Relaxed structures: Zn4SSe3

In Zn4SSe3, one S atom in 4 was replaced by Cl, As or Sb. All runs used one cell of 32 atoms, in which the atoms and the lattice relaxed.

Zn4SSe3 (P-43m), relaxed in GAM (VASP):
{"group": "P-43m", "cell": {"a": 5.749}, "sites": [["S", "1a", 0, 0, 0], ["Se", "3c", 0, 0.5, 0.5], ["Zn", "4e", 0.2432, 0.2432, 0.2432]]}

Zn4SSe3 (P-43m), relaxed in r2SCAN+rVV10 (our DFT code):
{"group": "P-43m", "cell": {"a": 5.572}, "sites": [["S", "1a", 0, 0, 0], ["Se", "3c", 0, 0.5, 0.5], ["Zn", "4e", 0.2434, 0.2434, 0.2434]]}

Cl substituting for S in Zn4SSe3 (P-43m), 1 in 4, relaxed in r2SCAN (our DFT code):
{"group": "I-43m", "cell": {"a": 11.291}, "sites": [["Cl", "2a", 0, 0, 0], ["S", "6b", 0, 0, 0.5], ["Se", "24g", 0.0019, 0.2511, 0.7489], ["Zn", "8c", 0.1336, 0.1336, 0.1336], ["Zn", "24g", 0.1201, 0.3792, 0.3792]]}

Cl substituting for S in Zn4SSe3 (P-43m), 1 in 4, relaxed in PBEsol (our DFT code):
{"group": "I-43m", "cell": {"a": 11.222}, "sites": [["Cl", "2a", 0, 0, 0], ["S", "6b", 0, 0, 0.5], ["Se", "24g", 0.0021, 0.2511, 0.7489], ["Zn", "8c", 0.133, 0.133, 0.133], ["Zn", "24g", 0.1199, 0.3792, 0.3792]]}

Cl substituting for S in Zn4SSe3 (P-43m), 1 in 4, relaxed in GAM (VASP):
{"group": "I-43m", "cell": {"a": 11.627}, "sites": [["Cl", "2a", 0, 0, 0], ["S", "6b", 0, 0, 0.5], ["Se", "24g", 0.0011, 0.2515, 0.7485], ["Zn", "8c", 0.1365, 0.1365, 0.1365], ["Zn", "24g", 0.12, 0.12, 0.6203]]}

Cl substituting for S in Zn4SSe3 (P-43m), 1 in 4, relaxed in r2SCAN+rVV10 (our DFT code):
{"group": "I-43m", "cell": {"a": 11.236}, "sites": [["Cl", "2a", 0, 0, 0], ["S", "6b", 0, 0, 0.5], ["Se", "24g", 0.002, 0.251, 0.749], ["Zn", "8c", 0.133, 0.133, 0.133], ["Zn", "24g", 0.12, 0.3791, 0.3791]]}

As substituting for S in Zn4SSe3 (P-43m), 1 in 4, relaxed in r2SCAN (our DFT code):
{"group": "I-43m", "cell": {"a": 11.219}, "sites": [["As", "2a", 0, 0, 0], ["S", "6b", 0, 0, 0.5], ["Se", "24g", 0.0005, 0.2514, 0.2514], ["Zn", "8c", 0.1231, 0.1231, 0.1231], ["Zn", "24g", 0.1209, 0.1209, 0.6225]]}

As substituting for S in Zn4SSe3 (P-43m), 1 in 4, relaxed in PBEsol (our DFT code):
{"group": "I-43m", "cell": {"a": 11.155}, "sites": [["As", "2a", 0, 0, 0], ["S", "6b", 0, 0, 0.5], ["Se", "24g", 0.0005, 0.2515, 0.2515], ["Zn", "8c", 0.1233, 0.1233, 0.1233], ["Zn", "24g", 0.1207, 0.1207, 0.6224]]}

As substituting for S in Zn4SSe3 (P-43m), 1 in 4, relaxed in GAM (VASP):
{"group": "I-43m", "cell": {"a": 11.545}, "sites": [["As", "2a", 0, 0, 0], ["S", "6b", 0, 0, 0.5], ["Se", "24g", 0.0001, 0.2516, 0.2516], ["Zn", "8c", 0.1231, 0.1231, 0.1231], ["Zn", "24g", 0.1209, 0.1209, 0.6218]]}

As substituting for S in Zn4SSe3 (P-43m), 1 in 4, relaxed in r2SCAN+rVV10 (our DFT code):
{"group": "I-43m", "cell": {"a": 11.17}, "sites": [["As", "2a", 0, 0, 0], ["S", "6b", 0, 0, 0.5], ["Se", "24g", 0.0005, 0.2515, 0.2515], ["Zn", "8c", 0.1231, 0.1231, 0.1231], ["Zn", "24g", 0.1208, 0.1208, 0.6226]]}

Sb substituting for S in Zn4SSe3 (P-43m), 1 in 4, relaxed in r2SCAN (our DFT code):
{"group": "I-43m", "cell": {"a": 11.279}, "sites": [["S", "6b", 0, 0, 0.5], ["Sb", "2a", 0, 0, 0], ["Se", "24g", 0.0001, 0.2534, 0.7466], ["Zn", "8c", 0.131, 0.131, 0.131], ["Zn", "24g", 0.12, 0.12, 0.6223]]}

Sb substituting for S in Zn4SSe3 (P-43m), 1 in 4, relaxed in PBEsol (our DFT code):
{"group": "I-43m", "cell": {"a": 11.212}, "sites": [["S", "6b", 0, 0, 0.5], ["Sb", "2a", 0, 0, 0], ["Se", "24g", 0.0002, 0.2534, 0.7466], ["Zn", "8c", 0.1311, 0.1311, 0.1311], ["Zn", "24g", 0.1198, 0.1198, 0.6222]]}

Sb substituting for S in Zn4SSe3 (P-43m), 1 in 4, relaxed in GAM (VASP):
{"group": "I-43m", "cell": {"a": 11.609}, "sites": [["S", "6b", 0, 0, 0.5], ["Sb", "2a", 0, 0, 0], ["Se", "24g", 0.0003, 0.2533, 0.7467], ["Zn", "8c", 0.1309, 0.1309, 0.1309], ["Zn", "24g", 0.1201, 0.1201, 0.6212]]}

Sb substituting for S in Zn4SSe3 (P-43m), 1 in 4, relaxed in r2SCAN+rVV10 (our DFT code):
{"group": "I-43m", "cell": {"a": 11.228}, "sites": [["S", "6b", 0, 0, 0.5], ["Sb", "2a", 0, 0, 0], ["Se", "24g", 0.0001, 0.2535, 0.7465], ["Zn", "8c", 0.1311, 0.1311, 0.1311], ["Zn", "24g", 0.1198, 0.1198, 0.6224]]}
